Relaxed structures: In2AlN2As

Films of In2AlN2As with (100) faces were cut to different thicknesses. Each has the bulk's composition, and bare surfaces. Indices refer to the conventional cell of the ordered crystal (Imm2). The in-plane lattice was held at the bulk's, and all atoms relaxed.

The (100) surface of In2AlN2As (Imm2), 3.7 Å film, relaxed in r2SCAN:
12
Lattice="10.5865 0 0 0 5.2921 0 0 0 14.837" pbc="T T F"
As 0 1.384 5.365
In 1.889 2.441 6.741
In 8.697 2.441 6.741
Al 0 4.969 7.089
N 3.717 1.659 7.249
N 6.869 1.659 7.249
N 1.576 4.305 7.588
N 9.01 4.305 7.588
Al 5.293 2.323 7.748
In 3.404 5.087 8.096
In 7.182 5.087 8.096
As 5.293 4.03 9.472

The (100) surface of In2AlN2As (Imm2), 3.7 Å film, relaxed in PBEsol:
12
Lattice="10.5774 0 0 0 5.2853 0 0 0 14.837" pbc="T T F"
As 0 1.391 5.363
In 1.877 2.435 6.76
In 8.7 2.435 6.76
Al 0 4.968 7.093
N 3.713 1.653 7.228
N 6.865 1.653 7.228
N 1.576 4.295 7.609
N 9.002 4.295 7.609
Al 5.289 2.325 7.744
In 3.411 5.078 8.077
In 7.166 5.078 8.077
As 5.289 4.034 9.474

The (100) surface of In2AlN2As (Imm2), 3.7 Å film, relaxed in r2SCAN+SOC:
12
Lattice="10.5873 0 0 0 5.2896 0 0 0 14.837" pbc="T T F"
As 0 1.383 5.365
In 1.889 2.44 6.741
In 8.698 2.44 6.741
Al 0 4.966 7.091
N 3.718 1.658 7.246
N 6.87 1.658 7.246
N 1.576 4.303 7.591
N 9.011 4.303 7.591
Al 5.294 2.322 7.746
In 3.404 5.085 8.096
In 7.183 5.085 8.096
As 5.294 4.028 9.472

The (100) surface of In2AlN2As (Imm2), 5.5 Å film, relaxed in r2SCAN:
18
Lattice="10.5865 0 0 0 5.2921 0 0 0 16.6737" pbc="T T F"
As 0 1.076 6.046
N 3.629 1.521 6.607
N 6.958 1.521 6.607
Al 5.293 2.156 6.737
In 1.901 2.66 6.712
In 8.685 2.66 6.712
In 3.307 0.23 8.337
In 7.28 0.23 8.337
As 5.293 3.965 8.337
N 1.611 4.141 8.337
N 8.975 4.141 8.337
Al 0 5.121 8.337
Al 5.293 2.156 9.937
In 1.901 2.66 9.962
In 8.685 2.66 9.962
N 3.629 1.521 10.067
N 6.958 1.521 10.067
As 0 1.076 10.628

The (100) surface of In2AlN2As (Imm2), 5.5 Å film, relaxed in PBEsol:
18
Lattice="10.5774 0 0 0 5.2853 0 0 0 16.6737" pbc="T T F"
As 0 1.071 6.04
N 3.615 1.51 6.595
N 6.963 1.51 6.595
Al 5.289 2.143 6.747
In 1.893 2.655 6.727
In 8.684 2.655 6.727
In 3.299 0.239 8.337
In 7.279 0.239 8.337
As 5.289 3.968 8.337
N 1.613 4.144 8.337
N 8.964 4.144 8.337
Al 0 5.138 8.337
Al 5.289 2.143 9.927
In 1.893 2.655 9.947
In 8.684 2.655 9.947
N 3.615 1.51 10.079
N 6.963 1.51 10.079
As 0 1.071 10.634

The (100) surface of In2AlN2As (Imm2), 5.5 Å film, relaxed in r2SCAN+SOC:
18
Lattice="10.5873 0 0 0 5.2896 0 0 0 16.6737" pbc="T T F"
As 0 1.075 6.047
N 3.629 1.52 6.607
N 6.958 1.52 6.607
Al 5.294 2.156 6.737
In 1.901 2.658 6.712
In 8.686 2.658 6.712
In 3.307 0.231 8.337
In 7.28 0.231 8.337
As 5.294 3.964 8.337
N 1.612 4.139 8.337
N 8.975 4.139 8.337
Al 0 5.118 8.337
Al 5.294 2.156 9.937
In 1.901 2.658 9.961
In 8.686 2.658 9.961
N 3.629 1.52 10.067
N 6.958 1.52 10.067
As 0 1.075 10.627

The (100) surface of In2AlN2As (Imm2), 7.3 Å film, relaxed in r2SCAN:
24
Lattice="10.5865 0 0 0 5.2921 0 0 0 18.5105" pbc="T T F"
As 0 1.081 5.791
In 1.868 2.578 6.725
In 8.719 2.578 6.725
N 3.653 1.529 6.761
N 6.933 1.529 6.761
Al 5.293 2.191 6.956
Al 0 5.019 7.999
N 1.639 4.122 8.211
N 8.947 4.122 8.211
In 3.316 0.219 8.385
In 7.27 0.219 8.385
As 5.293 3.917 8.599
As 0 1.271 9.911
In 1.977 2.865 10.125
In 8.61 2.865 10.125
N 3.654 1.476 10.299
N 6.933 1.476 10.299
Al 5.293 2.373 10.511
Al 0 4.837 11.555
N 1.64 4.175 11.75
N 8.947 4.175 11.75
In 3.426 5.224 11.786
In 7.161 5.224 11.786
As 5.293 3.727 12.72

The (100) surface of In2AlN2As (Imm2), 7.3 Å film, relaxed in PBEsol:
24
Lattice="10.5774 0 0 0 5.2853 0 0 0 18.5105" pbc="T T F"
As 0 1.081 5.795
N 3.643 1.516 6.743
N 6.935 1.516 6.743
In 1.86 2.568 6.755
In 8.717 2.568 6.755
Al 5.289 2.182 6.958
Al 0 5.021 8.001
N 1.644 4.122 8.225
N 8.933 4.122 8.225
In 3.313 0.227 8.385
In 7.264 0.227 8.385
As 5.289 3.919 8.597
As 0 1.276 9.914
In 1.976 2.87 10.126
In 8.602 2.87 10.126
N 3.645 1.479 10.286
N 6.933 1.479 10.286
Al 5.289 2.378 10.509
Al 0 4.824 11.552
N 1.646 4.159 11.768
N 8.931 4.159 11.768
In 3.429 5.211 11.756
In 7.149 5.211 11.756
As 5.289 3.724 12.715

The (100) surface of In2AlN2As (Imm2), 7.3 Å film, relaxed in r2SCAN+SOC:
24
Lattice="10.5873 0 0 0 5.2896 0 0 0 18.5105" pbc="T T F"
As 0 1.081 5.792
In 1.868 2.577 6.726
In 8.719 2.577 6.726
N 3.654 1.529 6.76
N 6.934 1.529 6.76
Al 5.294 2.19 6.955
Al 0 5.017 8
N 1.64 4.12 8.212
N 8.948 4.12 8.212
In 3.317 0.219 8.385
In 7.27 0.219 8.385
As 5.294 3.916 8.599
As 0 1.271 9.912
In 1.977 2.864 10.126
In 8.61 2.864 10.126
N 3.654 1.476 10.298
N 6.933 1.476 10.298
Al 5.294 2.372 10.511
Al 0 4.834 11.556
N 1.64 4.173 11.75
N 8.947 4.173 11.75
In 3.426 5.221 11.785
In 7.162 5.221 11.785
As 5.294 3.726 12.718

The (100) surface of In2AlN2As (Imm2), 9.2 Å film, relaxed in r2SCAN:
30
Lattice="10.5865 0 0 0 5.2921 0 0 0 20.3472" pbc="T T F"
As 0 1.067 5.947
N 3.629 1.475 6.672
N 6.958 1.475 6.672
Al 5.293 2.109 6.762
In 1.888 2.588 6.788
In 8.699 2.588 6.788
Al 0 5.047 8.164
As 5.293 3.901 8.31
N 1.627 4.116 8.321
N 8.96 4.116 8.321
In 3.321 0.212 8.37
In 7.265 0.212 8.37
As 0 1.187 10.174
N 3.597 1.48 10.174
N 6.989 1.48 10.174
Al 5.293 2.314 10.174
In 1.93 2.922 10.174
In 8.657 2.922 10.174
In 3.321 0.212 11.978
In 7.265 0.212 11.978
As 5.293 3.901 12.038
N 1.627 4.116 12.027
N 8.96 4.116 12.027
Al 0 5.047 12.183
Al 5.293 2.109 13.585
In 1.888 2.588 13.559
In 8.699 2.588 13.559
N 3.629 1.475 13.675
N 6.958 1.475 13.675
As 0 1.067 14.4

The (100) surface of In2AlN2As (Imm2), 9.2 Å film, relaxed in PBEsol:
30
Lattice="10.5774 0 0 0 5.2853 0 0 0 20.3472" pbc="T T F"
As 0 1.068 5.942
N 3.615 1.462 6.668
N 6.962 1.462 6.668
Al 5.289 2.095 6.775
In 1.88 2.578 6.816
In 8.698 2.578 6.816
Al 0 5.053 8.16
As 5.289 3.902 8.313
N 1.629 4.116 8.327
N 8.948 4.116 8.327
In 3.314 0.216 8.378
In 7.263 0.216 8.378
As 0 1.191 10.174
N 3.583 1.48 10.174
N 6.994 1.48 10.174
Al 5.289 2.306 10.174
In 1.926 2.927 10.174
In 8.652 2.927 10.174
In 3.314 0.216 11.97
In 7.263 0.216 11.97
As 5.289 3.902 12.034
N 1.629 4.116 12.02
N 8.948 4.116 12.02
Al 0 5.053 12.188
In 1.88 2.578 13.531
In 8.698 2.578 13.531
Al 5.289 2.095 13.572
N 3.615 1.462 13.679
N 6.962 1.462 13.679
As 0 1.068 14.405

The (100) surface of In2AlN2As (Imm2), 9.2 Å film, relaxed in r2SCAN+SOC:
30
Lattice="10.5873 0 0 0 5.2896 0 0 0 20.3472" pbc="T T F"
As 0 1.067 5.947
N 3.629 1.474 6.673
N 6.959 1.474 6.673
Al 5.294 2.108 6.761
In 1.888 2.587 6.789
In 8.699 2.587 6.789
Al 0 5.044 8.164
As 5.294 3.899 8.309
N 1.627 4.114 8.321
N 8.96 4.114 8.321
In 3.322 0.212 8.37
In 7.265 0.212 8.37
As 0 1.187 10.174
N 3.597 1.479 10.174
N 6.99 1.479 10.174
Al 5.294 2.314 10.174
In 1.929 2.921 10.174
In 8.658 2.921 10.174
In 3.322 0.212 11.977
In 7.265 0.212 11.977
As 5.294 3.899 12.038
N 1.627 4.114 12.026
N 8.96 4.114 12.026
Al 0 5.044 12.183
Al 5.294 2.108 13.586
In 1.888 2.587 13.559
In 8.699 2.587 13.559
N 3.629 1.474 13.675
N 6.959 1.474 13.675
As 0 1.067 14.4
